Er2BiS2 (I4/mmm)

Er2BiS2 was built from La2BiO2 (I4/mmm) by replacing La by Er, then replacing O by S.

Structure relaxed by PBEsol in the program VASP. Also run on that structure: the hybrid HSE06 (our DFT code). Relaxed separately: the machine-learned potential SevenNet-l3i5.

Computing times, on virtual CPUs of a shared AMD EPYC server
Method | k-points | One run
PBEsol (VASP) | 9×9×9 | not given
MGGAC (VASP) | 9×9×9 | not given
r2SCAN (our DFT code) | 9×9×9 | 2.1 min on 2 CPUs
HSE06 (our DFT code) | 7×7×7 | 3.3 min on 12 CPUs
SevenNet-l3i5 | n/a | under 1 s on 1 CPU
One run is the wall time to compute the 5-atom cell from scratch, at fixed geometry with those k-points, plus any analysis of its bands, orbitals and charges, which differs between methods.

The cell's proportions changed by 32% as it relaxed. A machine-learned potential finds that this structure, once disturbed, distorts and gains at least 200 meV per atom. Relaxed with PBEsol (our DFT code) in place of PBEsol (VASP), this cell has proportions that differ by 3%, so its geometry is uncertain. The formation energy's elemental references include the S8 molecule. PBEsol: Without U the 4f levels lie too near the Fermi level. HSE06: An open 4f shell can settle in one of several states, which need not be the lowest. HSE06 tends to make a metal's bands too wide and its moments too large, so a GGA is often nearer to measurement. The density of states is a broadened average over interpolated bands, and can be 20% or more from the value at the Fermi level itself. The spins were started parallel, and another order may lie lower.

The crystal is tetragonal, I4/mmm (No. 139), with a = 4.559 Å, c = 12.661 Å. Its sites are S 4d (0, 1/2, 1/4); Er 4e (0, 0, 0.3520); Bi 2a (0, 0, 0).

Method | Formation energy (eV/atom) | Spin moment per atom (μB) | Volume per atom (Å³) | Density of states at E_F (states/eV per atom)
PBEsol | −1.231 | 1.11 | 26.32 | 3.26
HSE06 | n/a | 1.40 | n/a | 0.37
SevenNet-l3i5 | −1.327 | n/a | 26.37 | n/a

It has no band gap in PBEsol, and the states at the Fermi level are mainly Er f. It has none in HSE06 either. In our DFT code, PBEsol gives a spin moment per atom of 1.21 μB and a density of states at E_F of 2.88 states/eV per atom. All-electron LDA in the program FLEUR disagrees on the density of states at E_F, giving 6.21 states/eV per atom. LDA+U in our DFT code has no result, as it didn't converge within the allowed steps.

At 0 K, SevenNet-l3i5 finds almost no stiffness against one strain.